Cubic Mg2TlCd from first principles

Mg2TlCd was modelled from Mg2TlIn (F-43m; itself made from NaTl by substitution) by replacing In by Al, then replacing Al by Cd.

How was it computed?
Structure relaxed by r2SCAN in our DFT code. Relaxed separately: PBE (VASP), the machine-learned potential PET-MAD-S 1.6 and MS2 (VASP).

Computing times, on virtual CPUs of a shared Intel Xeon (Granite Rapids) server
Method | k-points | One run
r2SCAN (our DFT code) | 10×10×10 | 49 s on 1 CPU
r2SCAN (VASP) | 10×10×10 | not given
PBE (VASP) | 10×10×10 | not given
MS2 (VASP) | 10×10×10 | not given
PET-MAD-S 1.6 | n/a | under 1 s on 1 CPU
One run is the wall time to compute the 4-atom cell from scratch, at fixed geometry with those k-points, plus any analysis of its bands, orbitals and charges, which differs between methods.

A machine-learned potential finds that this structure, once disturbed, distorts and gains at least 62 meV per atom. The density of states is a broadened average over interpolated bands, and can be 20% or more from the value at the Fermi level itself. The Fermi velocity is from interpolated bands, which at times puts it 10 to 20% too low.

Where are the atoms?
The crystal is cubic (F-43m). Its primitive cell in POSCAR format:
Mg2TlCd
1.0
0 3.6075 3.6075
3.6075 0 3.6075
3.6075 3.6075 0
Mg Cd Tl
2 1 1
Direct
0 0 0
0.75 0.75 0.75
0.25 0.25 0.25
0.5 0.5 0.5

What does the calculation predict?
Property | r2SCAN | PBE | PET-MAD-S 1.6 | MS2
Formation energy (eV/atom) | 0.079 | 0.046 | 0.060 | 0.026
Volume per atom (Å³) | 23.47 | 24.55 | 23.51 | 22.93
Density of states at E_F (states/eV per atom) | 0.44 | 0.50 | n/a | 0.45
Highest phonon at Γ (cm⁻¹) | n/a | 171 | 187 | n/a
Mean Fermi velocity (10⁵ m/s) | 12.2 | 11.6 | n/a | 12.0

It has no band gap in r2SCAN.

What is known of its stability?
At 0 K, PBE finds no imaginary vibration at the zone centre, though PET-MAD-S 1.6 finds it unstable against strain. In r2SCAN it is unstable against its elements.